Crystal record: LuWN3 (P21/m)

This crystal was modelled from YWN3 (P21/m) by replacing Y by Lu.

How was it computed?
We optimised the atoms and lattice with plane-wave PBEsol in our DFT code, keeping the symmetry. We then ran the hybrid HSE06 (our DFT code) on the result. For comparison we relaxed it with the machine-learned potential PET-MAD-S 1.6 and r2SCAN (our DFT code).

Computing times, on virtual CPUs of a shared AMD EPYC server
Method | k-points | One run
PBEsol (our DFT code) | 5×7×4 | 33 s on 1 CPU
r2SCAN (our DFT code) | 5×7×4 | 39 s on 1 CPU
MS0 (VASP) | 5×7×4 | not given
DD-RSH-CAM (our DFT code) | 3×4×2 | 60 s on 1 CPU
HSE06 (our DFT code) | 3×5×3 | 86 s on 1 CPU
PET-MAD-S 1.6 | n/a | under 1 s on 1 CPU
One run is the wall time to compute the 10-atom cell from scratch, at fixed geometry with those k-points, plus any analysis of its bands, orbitals and charges, which differs between methods. One run of DD-RSH-CAM (our DFT code) leaves out the run for its permittivity. Semilocal runs correct the energies, forces and stresses of HSE06 (our DFT code) for a coarse k-mesh, and a single run's time leaves them out.

Spin-orbit coupling is left out of the properties listed below, though the crystal holds W. The HSE06 k-mesh is coarse, which can put its gap about 0.05 eV off.

What does the calculation predict?
Property | PBEsol | HSE06 | PET-MAD-S 1.6 | r2SCAN
Band gap (eV) | 1.16 | 2.11 | n/a | 1.51
Formation energy (eV/atom) | −1.049 | n/a | −1.171 | −1.167
Volume per atom (Å³) | 14.59 | n/a | 14.62 | 14.69
Mean static permittivity | n/a | n/a | n/a | 19.7
Bulk modulus (GPa) | 86 | n/a | 67 | 88
Harmonic-mean electron mass (m_e) | 0.425 | 0.446 | n/a | 0.451
Harmonic-mean hole mass (m_e) | 0.69 | 0.73 | n/a | 0.73

In PBEsol the gap is direct; the valence edge is mainly N p; the conduction edge is mainly W d.

What is known of its stability?
At 0 K, PBEsol finds no imaginary vibration at the zone centre.

Where are the atoms?
The crystal is monoclinic (P21/m). Its primitive cell in fractional coordinates:
a, b, c = 5.613, 3.461, 7.74 Å; α, β, γ = 90°, 103.98°, 90°
N 0.0587 0.75 0.6566
N 0.9413 0.25 0.3434
N 0.5493 0.75 0.6589
N 0.4507 0.25 0.3411
N 0.6643 0.75 0.072
N 0.3357 0.25 0.928
Lu 0.2179 0.75 0.4119
Lu 0.7821 0.25 0.5881
W 0.36 0.75 0.8225
W 0.64 0.25 0.1775

Lu has 6 N at 2.28 to 2.32 Å; W has 5 N at 1.84 to 2.25 Å.